Crystal record: Pb3Ge3Si2 (R3m)

This crystal was modelled from Sn3Ge3Si2 (R3m; itself made from Ge by substitution) by replacing Sn by Pb.

The geometry is from r2SCAN (VASP, 520 eV cutoff) under symmetry constraints. Values from PBEsol (VASP) and the machine-learned potential PET-OMat-S follow a separate relaxation.

Computing times, on virtual CPUs of a shared Intel Xeon server
Method | k-points | One run
r2SCAN (VASP) | 11×11×11 | 3.4 min on 16 CPUs
PBEsol (VASP) | 11×11×11 | 4.7 min on 8 CPUs
revTPSS (VASP) | 11×11×11 | 7.9 min on 2 CPUs
PET-OMat-S | n/a | under 1 s on 1 CPU
One run is the wall time to compute the 8-atom cell from scratch, at fixed geometry with those k-points, plus any analysis of its bands, orbitals and charges, which differs between methods.

The cell's proportions changed by 32% as it relaxed. A machine-learned potential finds that this structure, once disturbed, distorts and gains at least 57 meV per atom. The density of states is a broadened average over interpolated bands, and can be 20% or more from the value at the Fermi level itself.

The crystal is trigonal, R3m (No. 160, hexagonal axes), with a = 3.872 Å, c = 51.011 Å. Its sites are Si 3a (0, 0, 0.0159), 3a (0, 0, 0.4296); Ge 3a (0, 0, 0.6985), 3a (0, 0, 0.7472), 3a (0, 0, 0.1794); Pb 3a (0, 0, 0.4822), 3a (0, 0, 0.2354), 3a (0, 0, 0.9620).

At 0 K, PET-OMat-S finds almost no stiffness against one strain. In r2SCAN it is unstable against its elements.

Property | r2SCAN | PBEsol | PET-OMat-S
Formation energy (eV/atom) | 0.245 | 0.254 | 0.245
Volume per atom (Å³) | 27.59 | 26.87 | 28.22
Density of states at E_F (states/eV per atom) | 0.26 | 0.32 | n/a

It has no band gap in r2SCAN, and the states at the Fermi level are mainly Pb p and Ge p.